Tetragonal TaNbCo5Ni from first principles

The starting structure is that of NbCo3 (Pm-3m), with 1/6 of the Co replaced by Ni and 1/2 of the Nb replaced by Ta in one ordered arrangement.

We optimised the atoms and lattice with plane-wave r2SCAN in our DFT code, keeping the symmetry. We then ran PBEsol+SOC (VASP) on the result. For comparison we relaxed it with the hybrid HSE06 (our DFT code) and PBEsol (VASP).

Computing times, on virtual CPUs of a shared AMD EPYC server
Method | k-points | One run
r2SCAN (our DFT code) | 11×11×6 | 84 s on 1 CPU
r2SCAN (VASP) | 11×11×6 | not given
PBEsol (VASP) | 11×11×6 | not given
PBEsol+SOC (VASP) | 11×11×6 | not given
r2SCAN-L (VASP) | 11×11×6 | not given
r2SCAN+rVV10 (our DFT code) | 11×11×6 | 74 s on 2 CPUs
HSE06 (our DFT code) | 9×9×5 | 1.7 min on 6 CPUs
HSE12s (our DFT code) | 9×9×5 | 2.7 min on 6 CPUs
RPA@PBEsol (VASP) | n/a | not given
PBEsol+DMFT (w2dynamics) | 14×14×6 | not given
One run is the wall time to compute the 8-atom cell from scratch, at fixed geometry with those k-points, plus any analysis of its bands, orbitals and charges, which differs between methods. The RPA's time for a cell covers about twenty starts of its program, on the primitive cell and several k-meshes, which count as one run. DMFT's k-points and times are for primitive cells, which can have fewer atoms, and one run covers its bands and all the iterations of its loop.

The properties listed below are for a state with no moment on Co or Ni. HSE06 tends to make a metal's bands too wide and its moments too large, so a GGA is often nearer to measurement. The density of states is a broadened average over interpolated bands, and can be 20% or more from the value at the Fermi level itself.

data_TaNbCo5Ni
_symmetry_space_group_name_H-M 'P4/mmm'
_symmetry_Int_Tables_number 123
_cell_length_a 3.63
_cell_length_b 3.63
_cell_length_c 7.115
_cell_angle_alpha 90
_cell_angle_beta 90
_cell_angle_gamma 90
loop_
_atom_site_label
_atom_site_fract_x
_atom_site_fract_y
_atom_site_fract_z
Co1 0.5 0.5 0
Co2 0 0.5 0.2499
Ni1 0.5 0.5 0.5
Nb1 0 0 0
Ta1 0 0 0.5

At 0 K, the machine-learned potential PET-OMat-S finds no imaginary vibration in a supercell of 32 atoms. The RPA's numerical error is about 5 meV per atom in a crystal with a clear gap and 15 in one without, or at times three times that, so it doesn't resolve smaller differences. Its formation energies count from magnetic elements whose own energies can be 0.1 to 0.2 eV per atom off. In RPA@PBEsol (VASP), at the r2SCAN geometry and so with some strain energy, this crystal's formation energy from the elements is −0.126 eV/atom.

Property | r2SCAN | HSE06 | PBEsol | PBEsol+SOC
Formation energy (eV/atom) | −0.077 | 0.200 | −0.261 | n/a
Volume per atom (Å³) | 11.72 | 11.56 | 11.58 | n/a
Density of states at E_F (states/eV per atom) | 0.83 | 0.43 | 1.00 | 1.02

It has no band gap in r2SCAN, and the states at the Fermi level are mainly Co d. It has none in HSE06 or HSE12s either. Dynamical mean-field theory (PBEsol+DMFT in w2dynamics; U = 7.3 eV and J = 0.88 eV on Co d; U = 3 eV and J = 0.48 eV on Nb d; U = 8.5 eV and J = 0.93 eV on Ni d) describes the paramagnet at 600 K. Such results depend on U and J. The paramagnet is a Fermi liquid. It has a mass enhancement of 1.5 and no large unscreened d moment.